MoGe2C3 (P3m1)

MoGe2C3 was modelled from MoSi2C3 (P3m1; itself made from SiC by substitution) by replacing Si by Ge.

Method
Our DFT code relaxed the cell in r2SCAN, with our DFT code's soft PAW datasets, plane waves to 500 eV, Gaussian smearing of 0.1 eV. A copy was also relaxed with the hybrid HSE06 (our DFT code) and PBEsol (our DFT code).

Computing times, on virtual CPUs of a shared AMD EPYC server
Method | k-points | One run
r2SCAN (our DFT code) | 14×14×5 | 59 s on 1 CPU
PBEsol (our DFT code) | 14×14×5 | 31 s on 1 CPU
MS2 (GPAW) | 14×14×5 | not given
OFR2 (VASP) | 14×14×5 | not given
HSE06 (our DFT code) | 11×11×4 | 34 s on 4 CPUs
RPA@r2SCAN (VASP) | n/a | not given
PBEsol+DMFT (w2dynamics) | 16×16×6 | not given
One run is the wall time to compute the 6-atom cell from scratch, at fixed geometry with those k-points, plus any analysis of its bands, orbitals and charges, which differs between methods. The RPA's time for a cell covers about twenty starts of its program, on the primitive cell and several k-meshes, which count as one run. DMFT's k-points and times are for primitive cells, which can have fewer atoms, and one run covers its bands and all the iterations of its loop.

The formation energy's elemental references include diamond-cubic C. HSE06 tends to make a metal's bands too wide and its moments too large, so a GGA is often nearer to measurement. The density of states is a broadened average over interpolated bands, and can be 20% or more from the value at the Fermi level itself.

Structure
data_MoGe2C3
_symmetry_space_group_name_H-M 'P3m1'
_symmetry_Int_Tables_number 156
_cell_length_a 3.204
_cell_length_b 3.204
_cell_length_c 8.294
_cell_angle_alpha 90
_cell_angle_beta 90
_cell_angle_gamma 120
loop_
_atom_site_label
_atom_site_fract_x
_atom_site_fract_y
_atom_site_fract_z
C1 0 0 0.9872
C2 0.6667 0.3333 0.6655
C3 0.3333 0.6667 0.3421
Ge1 0 0 0.7436
Ge2 0.6667 0.3333 0.4226
Mo1 0.3333 0.6667 0.0891

Properties
Formation energy (eV/atom): r2SCAN gives 0.477, HSE06 gives 0.574, PBEsol gives 0.534
Volume per atom (Å³): r2SCAN gives 12.29, HSE06 gives 12.17, PBEsol gives 12.18
Bulk modulus (GPa): HSE06 gives 207, PBEsol gives 196
Density of states at E_F (states/eV per atom): r2SCAN gives 0.20, HSE06 gives 0.15, PBEsol gives 0.21
Shear modulus (GPa): HSE06 gives 121, PBEsol gives 108
Debye temperature from elasticity (K): HSE06 gives 630, PBEsol gives 595

It has no band gap in r2SCAN, and the states at the Fermi level are mainly Mo d. It has none in HSE06 either. Dynamical mean-field theory (PBEsol+DMFT in w2dynamics; U = 3.2 eV and J = 0.53 eV on Mo d) describes the paramagnet at 600 K. Such results depend on U and J. The paramagnet is a Fermi liquid. It has a mass enhancement of 1.2 and no large unscreened d moment.

Stability
At 0 K, r2SCAN finds no imaginary vibration at the zone centre. In r2SCAN it is unstable against its elements. The RPA's numerical error is about 5 meV per atom in a crystal with a clear gap and 15 in one without, or at times three times that, so it doesn't resolve smaller differences. In RPA@r2SCAN (VASP), at the r2SCAN geometry, this crystal's formation energy from the elements is 0.515 eV/atom.